Relaxed structures: NiAg8

In NiAg8, every Ag atom was replaced by Cu, Zn or Au. Each began in the structure of NiAg8, and the atoms and the lattice relaxed within its symmetry.

NiAg8 (I4/mmm), relaxed in AM05 (VASP):
{"group": "I4/mmm", "cell": {"a": 8.501, "c": 3.968}, "sites": [["Ag", "8h", 0.1623, 0.1623, 0.5], ["Ag", "8i", 0, 0.3288, 0], ["Ni", "2a", 0, 0, 0]]}

NiAg8 (I4/mmm), relaxed in SOGGA (VASP):
{"group": "I4/mmm", "cell": {"a": 8.454, "c": 3.953}, "sites": [["Ag", "8h", 0.1625, 0.1625, 0.5], ["Ag", "8i", 0, 0.3289, 0], ["Ni", "2a", 0, 0, 0]]}

NiAg8 (I4/mmm), relaxed in HSE03 (our DFT code):
{"group": "I4/mmm", "cell": {"a": 8.692, "c": 4.027}, "sites": [["Ag", "8h", 0.1617, 0.1617, 0.5], ["Ag", "8i", 0, 0.3283, 0], ["Ni", "2a", 0, 0, 0]]}

NiCu8 (I4/mmm), relaxed in SOGGA (VASP):
{"group": "I4/mmm", "cell": {"a": 7.508, "c": 3.543}, "sites": [["Cu", "8h", 0.1656, 0.1656, 0.5], ["Cu", "8i", 0, 0.3321, 0], ["Ni", "2a", 0, 0, 0]]}

NiCu8 (I4/mmm), relaxed in HSE03 (our DFT code):
{"group": "I4/mmm", "cell": {"a": 7.687, "c": 3.589}, "sites": [["Cu", "8h", 0.1651, 0.1651, 0.5], ["Cu", "8i", 0, 0.3314, 0], ["Ni", "2a", 0, 0, 0]]}

NiZn8 (I4/mmm), relaxed in PBEsol (our DFT code):
{"group": "I4/mmm", "cell": {"a": 7.991, "c": 3.715}, "sites": [["Ni", "2a", 0, 0, 0], ["Zn", "8h", 0.1621, 0.1621, 0.5], ["Zn", "8i", 0, 0.3295, 0]]}

NiZn8 (I4/mmm), relaxed in SOGGA (VASP):
{"group": "I4/mmm", "cell": {"a": 7.965, "c": 3.707}, "sites": [["Ni", "2a", 0, 0, 0], ["Zn", "8h", 0.1624, 0.1624, 0.5], ["Zn", "8i", 0, 0.3298, 0]]}

NiZn8 (I4/mmm), relaxed in r2SCAN+rVV10 (our DFT code):
{"group": "I4/mmm", "cell": {"a": 7.985, "c": 3.711}, "sites": [["Ni", "2a", 0, 0, 0], ["Zn", "8h", 0.1623, 0.1623, 0.5], ["Zn", "8i", 0, 0.3296, 0]]}

NiZn8 (I4/mmm), relaxed in HSE03 (our DFT code):
{"group": "I4/mmm", "cell": {"a": 8.162, "c": 3.781}, "sites": [["Ni", "2a", 0, 0, 0], ["Zn", "8h", 0.1613, 0.1613, 0.5], ["Zn", "8i", 0, 0.3288, 0]]}

NiAu8 (I4/mmm), relaxed in r2SCAN (our DFT code):
{"group": "I4/mmm", "cell": {"a": 8.713, "c": 3.979}, "sites": [["Au", "8h", 0.1609, 0.1609, 0.5], ["Au", "8i", 0, 0.3284, 0], ["Ni", "2a", 0, 0, 0]]}

NiAu8 (I4/mmm), relaxed in AM05 (VASP):
{"group": "I4/mmm", "cell": {"a": 8.555, "c": 3.99}, "sites": [["Au", "8h", 0.1618, 0.1618, 0.5], ["Au", "8i", 0, 0.3285, 0], ["Ni", "2a", 0, 0, 0]]}

NiAu8 (I4/mmm), relaxed in SOGGA (VASP):
{"group": "I4/mmm", "cell": {"a": 8.518, "c": 3.981}, "sites": [["Au", "8h", 0.1619, 0.1619, 0.5], ["Au", "8i", 0, 0.3286, 0], ["Ni", "2a", 0, 0, 0]]}

NiAu8 (I4/mmm), relaxed in r2SCAN+rVV10 (our DFT code):
{"group": "I4/mmm", "cell": {"a": 8.645, "c": 3.974}, "sites": [["Au", "8h", 0.1612, 0.1612, 0.5], ["Au", "8i", 0, 0.3284, 0], ["Ni", "2a", 0, 0, 0]]}

NiAu8 (I4/mmm), relaxed in HSE06 (our DFT code):
{"group": "I4/mmm", "cell": {"a": 8.66, "c": 4.034}, "sites": [["Au", "8h", 0.1617, 0.1617, 0.5], ["Au", "8i", 0, 0.3283, 0], ["Ni", "2a", 0, 0, 0]]}

NiAu8 (I4/mmm), relaxed in HSE03 (our DFT code):
{"group": "I4/mmm", "cell": {"a": 8.671, "c": 4.033}, "sites": [["Au", "8h", 0.1616, 0.1616, 0.5], ["Au", "8i", 0, 0.3283, 0], ["Ni", "2a", 0, 0, 0]]}

NiAu8 (I4/mmm), relaxed in WC (SIESTA):
{"group": "I4/mmm", "cell": {"a": 8.729, "c": 3.938}, "sites": [["Au", "8h", 0.1613, 0.1613, 0.5], ["Au", "8i", 0, 0.3293, 0], ["Ni", "2a", 0, 0, 0]]}

NiZn8 (I4/mmm), held on the lattice of NiAg8, relaxed in r2SCAN (our DFT code):
{"group": "I4/mmm", "cell": {"a": 8.612, "c": 4.0}, "sites": [["Ni", "2a", 0, 0, 0], ["Zn", "8h", 0.1565, 0.1565, 0.5], ["Zn", "8i", 0, 0.3195, 0]]}

NiZn8 (I4/mmm), held on the lattice of NiAg8, relaxed in PBEsol (our DFT code):
{"group": "I4/mmm", "cell": {"a": 8.502, "c": 3.969}, "sites": [["Ni", "2a", 0, 0, 0], ["Zn", "8h", 0.1574, 0.1574, 0.5], ["Zn", "8i", 0, 0.3217, 0]]}

NiZn8 (I4/mmm), held on the lattice of NiAg8, relaxed in SOGGA (VASP):
{"group": "I4/mmm", "cell": {"a": 8.454, "c": 3.953}, "sites": [["Ni", "2a", 0, 0, 0], ["Zn", "8h", 0.1584, 0.1584, 0.5], ["Zn", "8i", 0, 0.3234, 0]]}

NiZn8 (I4/mmm), held on the lattice of NiAg8, relaxed in r2SCAN+rVV10 (our DFT code):
{"group": "I4/mmm", "cell": {"a": 8.547, "c": 3.983}, "sites": [["Ni", "2a", 0, 0, 0], ["Zn", "8h", 0.1573, 0.1573, 0.5], ["Zn", "8i", 0, 0.3214, 0]]}

NiZn8 (I4/mmm), held on the lattice of NiAg8, relaxed in HSE03 (our DFT code):
{"group": "I4/mmm", "cell": {"a": 8.693, "c": 4.026}, "sites": [["Ni", "2a", 0, 0, 0], ["Zn", "8h", 0.1564, 0.1564, 0.5], ["Zn", "8i", 0, 0.3204, 0]]}
